TiCr2Te2S4 (Cm)

TiCr2Te2S4 was modelled from TiCr2Te6 (C2/m) by replacing 66.7% of the Te by S in an ordered pattern.

How was it computed?
We optimised the atoms and lattice with plane-wave rVV10 in our DFT code, keeping the symmetry. We then ran r2SCAN+rVV10 (VASP) on the result.

Computing times, on virtual CPUs of a shared AMD EPYC server
Method | k-points | One run
rVV10 (our DFT code) | 9×9×9 | 2.6 min on 4 CPUs
r2SCAN+rVV10 (VASP) | 9×9×9 | not given
HSE06 (our DFT code) | 5×5×5 | 95 s on 8 CPUs
HISS (our DFT code) | 5×5×5 | 2.2 min on 8 CPUs
PBEsol+DMFT (w2dynamics) | 10×10×10 | not given
One run is the wall time to compute the 9-atom cell from scratch, at fixed geometry with those k-points, plus any analysis of its bands, orbitals and charges, which differs between methods. DMFT's k-points and times are for primitive cells, which can have fewer atoms, and one run covers its bands and all the iterations of its loop.

The formation energy's elemental references include the S8 molecule. The density of states is a broadened average over interpolated bands, and can be 20% or more from the value at the Fermi level itself. Bulk TiCr2Te2S4 was computed with parallel spins. At its relaxed geometry under rVV10, the lower of two antiparallel starts ends within 15 meV per magnetic atom, so the true order is left open. The geometry comes from the rVV10 functional, which tends to make lattice constants too large, by up to about 3%.

What does the calculation predict?
Method | Formation energy (eV/atom) | Spin moment per atom (μB) | Volume per atom (Å³) | Density of states within 0.4 eV of E_F (states/eV per atom)
rVV10 | −0.737 | 0.54 | 22.36 | 0.49
r2SCAN+rVV10 | n/a | 0.55 | n/a | 0.38

It has no band gap in rVV10, and the states at the Fermi level are mainly Cr d and S p. Local-orbital LDA in the program CP2K has no result, as it failed a test of convergence. OFR2 in the program VASP has no result, as it failed a test of convergence. Dynamical mean-field theory (PBEsol+DMFT in w2dynamics; U = 4.5 eV and J = 0.7 eV on Cr d; U = 3.7 eV and J = 0.57 eV on Ti d; a static U of 3 eV on S p and 2 eV on Te p) describes the paramagnet at 600 K. Such results depend on U and J, and some true Mott insulators stay metals. The paramagnet is a bad metal, in which d electrons of Cr scatter too strongly to form quasiparticles, so it has no mass enhancement. It has unscreened d moments of up to 3.0 μB.

What is known of its stability?
Its rVV10 energy of mixing from TiCr2Te6 and TiCr2S6 in the C2/m structure is −11 meV/atom.

Where are the atoms?
The crystal is monoclinic (Cm). Its primitive cell in extended XYZ format, in Å:
9
Lattice="0 -3.4244 0 -6.8128 1.7122 -0.538 -2.4051 1.7122 -8.8162" pbc="T T T"
Ti -0.012 0 -0.012
Cr -7.468 0 -3.359
Cr -1.683 0 -5.953
S -3.234 -1.712 -6.586
S -6.006 1.712 -2.942
S -7.048 0 -5.68
S -1.545 -1.712 -0.599
Te -2.848 0 -3.478
Te -7.029 1.712 -8.807